Monoclinic Ga2Al2PNSb2 from first principles

Ga2Al2PNSb2 was modelled from GaAlAsSb (Pmm2; itself made from GaAs by substitution) by replacing As by P, then rearranging the Al and Ga atoms into a pattern of space group P2221, then replacing 50% of the P by N in an ordered pattern.

Method
The geometry is from PBEsol (420 eV cutoff) under symmetry constraints. Values from the machine-learned potential MACE-MPA-0 and r2SCAN follow a separate relaxation.

Computing times, on virtual CPUs of a shared Intel Xeon (Granite Rapids) server
Method | k-points | One run
PBEsol | 6×6×6 | 2.2 min on 1 CPU
r2SCAN | 6×6×6 | 3.6 min on 1 CPU
HSE03 | 4×4×4 | 6 min on 2 CPUs
MACE-MPA-0 | n/a | under 1 s on 1 CPU
One run is the wall time to compute the 8-atom cell from scratch, at fixed geometry with those k-points, plus any analysis of its bands, orbitals and charges, which differs between methods.

The density of states is a broadened average over interpolated bands, and can be 20% or more from the value at the Fermi level itself. The formation energy's elemental references include orthorhombic P.

Properties
Property | Method and value
Formation energy (eV/atom) | PBEsol gives −0.137, MACE-MPA-0 gives −0.224
Volume per atom (Å³) | PBEsol gives 21.00, MACE-MPA-0 gives 21.55, r2SCAN gives 21.24
Bulk modulus (GPa) | PBEsol gives 73, MACE-MPA-0 gives 63, r2SCAN gives 76
Density of states within 0.4 eV of E_F (states/eV per atom) | PBEsol gives 0.24, r2SCAN gives 0.19
Shear modulus (GPa) | PBEsol gives 23, MACE-MPA-0 gives 19, r2SCAN gives 35

It has no band gap in PBEsol.

Stability
At 0 K, PBEsol finds no imaginary vibration at the zone centre.

Structure
The crystal is monoclinic (P2). Its primitive cell in POSCAR format:
Ga2Al2PNSb2
1.0
-3.8086 3.8086 0
0.0341 0.0341 5.6871
3.8779 3.8779 0.0468
Al Ga N P Sb
2 2 1 1 2
Direct
0.0364 0.0697 0.0403
0.0364 0.4288 0.4597
0.4742 0.0424 0.4849
0.4742 0.456 0.0151
0.2541 0.2492 0.25
0.7567 0.2492 0.75
0.7556 0.7492 0.25
0.2125 0.7492 0.75